Relaxed structures: CaPbTi2O6

In CaPbTi2O6, one Pb atom in 4 was replaced by Al, In or Ba. All runs used one cell of 40 atoms, in which the atoms and the lattice relaxed.

CaPbTi2O6 (P4mm), relaxed in PBE (Quantum ESPRESSO):
{"group": "P4mm", "cell": {"a": 3.802, "c": 9.245}, "sites": [["Ca", "1b", 0.5, 0.5, 0.9337], ["O", "1a", 0, 0, 0.0288], ["O", "1a", 0, 0, 0.5403], ["O", "2c", 0, 0.5, 0.2728], ["O", "2c", 0, 0.5, 0.7864], ["Pb", "1b", 0.5, 0.5, 0.4508], ["Ti", "1a", 0, 0, 0.2183], ["Ti", "1a", 0, 0, 0.7317]]}

Al substituting for Pb in CaPbTi2O6 (P4mm), 1 in 4, spin-polarized, relaxed in PBE (Quantum ESPRESSO):
{"group": "I4mm", "cell": {"a": 7.599, "c": 18.747}, "sites": [["Al", "2a", 0, 0, 0.339], ["Ca", "2a", 0, 0, 0.0367], ["Ca", "2a", 0, 0, 0.5364], ["Ca", "4b", 0, 0.5, 0.0344], ["O", "8c", 0.2389, 0.2389, 0.7288], ["O", "8c", 0.2479, 0.2479, 0.9827], ["O", "8d", 0, 0.2334, 0.3564], ["O", "8d", 0, 0.2499, 0.6057], ["O", "8d", 0, 0.2514, 0.1079], ["O", "8d", 0, 0.2586, 0.8629], ["Pb", "2a", 0, 0, 0.7659], ["Pb", "4b", 0, 0.5, 0.2682], ["Ti", "8c", 0.2431, 0.2431, 0.889], ["Ti", "8c", 0.2499, 0.2499, 0.6347]]}

In substituting for Pb in CaPbTi2O6 (P4mm), 1 in 4, spin-polarized, relaxed in PBE (Quantum ESPRESSO):
{"group": "I4mm", "cell": {"a": 7.585, "c": 18.559}, "sites": [["Ca", "2a", 0, 0, 0.034], ["Ca", "2a", 0, 0, 0.5341], ["Ca", "4b", 0, 0.5, 0.0335], ["In", "2a", 0, 0, 0.287], ["O", "8c", 0.2473, 0.2473, 0.4845], ["O", "8c", 0.2487, 0.2487, 0.7305], ["O", "8d", 0, 0.2471, 0.3607], ["O", "8d", 0, 0.2503, 0.6077], ["O", "8d", 0, 0.2505, 0.1063], ["O", "8d", 0, 0.2514, 0.8639], ["Pb", "2a", 0, 0, 0.7734], ["Pb", "4b", 0, 0.5, 0.2725], ["Ti", "8c", 0.2493, 0.2493, 0.1352], ["Ti", "8c", 0.2496, 0.2496, 0.8902]]}

Ba substituting for Pb in CaPbTi2O6 (P4mm), 1 in 4, relaxed in PBE (Quantum ESPRESSO):
{"group": "I4mm", "cell": {"a": 7.635, "c": 18.394}, "sites": [["Ba", "2a", 0, 0, 0.2596], ["Ca", "2a", 0, 0, 0.032], ["Ca", "2a", 0, 0, 0.5305], ["Ca", "4b", 0, 0.5, 0.0321], ["O", "8c", 0.2439, 0.2439, 0.9875], ["O", "8c", 0.2491, 0.2491, 0.7283], ["O", "8d", 0, 0.2484, 0.8633], ["O", "8d", 0, 0.2491, 0.1086], ["O", "8d", 0, 0.2493, 0.6041], ["O", "8d", 0, 0.2535, 0.3683], ["Pb", "2a", 0, 0, 0.7753], ["Pb", "4b", 0, 0.5, 0.278], ["Ti", "8c", 0.2481, 0.2481, 0.6321], ["Ti", "8c", 0.25, 0.25, 0.8922]]}
